K2PtI4 (P4/mmm)

K2PtI4 was modelled from K2PtBr4 (P4/mmm) by replacing Br by I.

How was it computed?
PBEsol: plane-wave DFT (VASP), gave the structure
B3LYP: hybrid DFT (Quantum ESPRESSO), at the PBEsol geometry
MACE-MPA-0+D3(BJ): machine-learned potential, relaxed for itself

Computing times, on virtual CPUs of a shared Intel Xeon server
Method | k-points | One run
PBEsol (VASP) | 4×4×6 | not given
TPSS (VASP) | 4×4×6 | not given
B3LYP (Quantum ESPRESSO) | 2×2×3 | 2.8 min on 12 CPUs
MACE-MPA-0+D3(BJ) | n/a | under 1 s on 1 CPU
One run is the wall time to compute the 7-atom cell from scratch, at fixed geometry with those k-points, plus any analysis of its bands, orbitals and charges, which differs between methods.

Spin-orbit coupling is left out of the properties listed below, though the crystal holds I and Pt. The formation energy's elemental references include the I2 molecule. A review of the runs doubts the band gap from B3LYP (Quantum ESPRESSO), as the k-points may have missed a band edge, or a crossing of bands.

What does the calculation predict?
Band gap (eV): PBEsol gives 1.12, B3LYP gives 2.54
Formation energy (eV/atom): PBEsol gives −1.049, MACE-MPA-0+D3(BJ) gives −1.143
Volume per atom (Å³): PBEsol gives 41.02, MACE-MPA-0+D3(BJ) gives 41.51
Bulk modulus (GPa): PBEsol gives 10, MACE-MPA-0+D3(BJ) gives 11
Harmonic-mean electron mass (m_e): PBEsol gives 0.546
Harmonic-mean hole mass (m_e): PBEsol gives 1.98

In PBEsol the gap is indirect; the valence edge is mainly Pt d and I p; the conduction edge is mainly Pt d and I p.

What is known of its stability?
At 0 K, PBEsol finds no imaginary vibration at the zone centre, though MACE-MPA-0+D3(BJ) finds a vibration that is very soft or unstable.

Where are the atoms?
data_K2PtI4
_symmetry_space_group_name_H-M 'P4/mmm'
_symmetry_Int_Tables_number 123
_cell_length_a 7.889
_cell_length_b 7.889
_cell_length_c 4.614
_cell_angle_alpha 90
_cell_angle_beta 90
_cell_angle_gamma 90
loop_
_atom_site_label
_atom_site_fract_x
_atom_site_fract_y
_atom_site_fract_z
K1 0 0.5 0.5
I1 0.2334 0.2334 0
Pt1 0 0 0

K has 8 I at 3.62 Å; Pt has 4 I at 2.60 Å.